Tetragonal CoCuAl2 from first principles

The starting structure is that of NiAl (Pm-3m), with Ni replaced by equal parts of Co and Cu in one ordered arrangement.

We optimised the atoms and lattice with plane-wave PBE in VASP, keeping the symmetry. We then ran r2SCAN (VASP) and LDA (Quantum ESPRESSO) on the result. For comparison we relaxed it with the machine-learned potential MACE-MPA-0.

Computing times, on virtual CPUs of a shared server
Method | k-points | One run
PBE (VASP) | 13×13×6 | not given
LDA (Quantum ESPRESSO) | 13×13×6 | 4.8 min on 1 CPU
r2SCAN (VASP) | 13×13×6 | not given
MACE-MPA-0 | n/a | under 1 s on 1 CPU
One run is the wall time to compute the 4-atom cell from scratch, at fixed geometry with those k-points, plus any analysis of its bands, orbitals and charges, which differs between methods.

The density of states is a broadened average over interpolated bands, and can be 20% or more from the value at the Fermi level itself. The Fermi velocity is from interpolated bands, which at times puts it 10 to 20% too low. Bulk CoCuAl2 was computed with parallel spins. At its relaxed geometry under PBE, the lower of two antiparallel starts ends within 15 meV per magnetic atom, so the true order is left open.

The crystal is tetragonal (P4/mmm). Its primitive cell in extended XYZ format, in Å:
4
Lattice="2.8868 0 0 0 2.8868 0 0 0 6.0008" pbc="T T T"
Al 1.443 1.443 1.601
Al 1.443 1.443 4.399
Co 0 0 3
Cu 0 0 0

Property | PBE | MACE-MPA-0 | r2SCAN | LDA
Formation energy (eV/atom) | −0.414 | −0.418 | n/a | n/a
Spin moment per atom (μB) | 0.12 | n/a | 0.15 | 0.00
Volume per atom (Å³) | 12.50 | 12.27 | n/a | n/a
Bulk modulus (GPa) | n/a | 157 | n/a | n/a
Density of states at E_F (states/eV per atom) | 0.35 | n/a | 0.27 | 0.53
Mean Fermi velocity (10⁵ m/s) | 6.0 | n/a | 7.7 | 4.2

It has no band gap in PBE. In Quantum ESPRESSO, PBE gives a mean Fermi velocity of 5.3 × 10⁵ m/s. The force field EAM has no result, as it relaxes the crystal to another structure.

At 0 K, MACE-MPA-0 finds no imaginary vibration in a supercell of 16 atoms.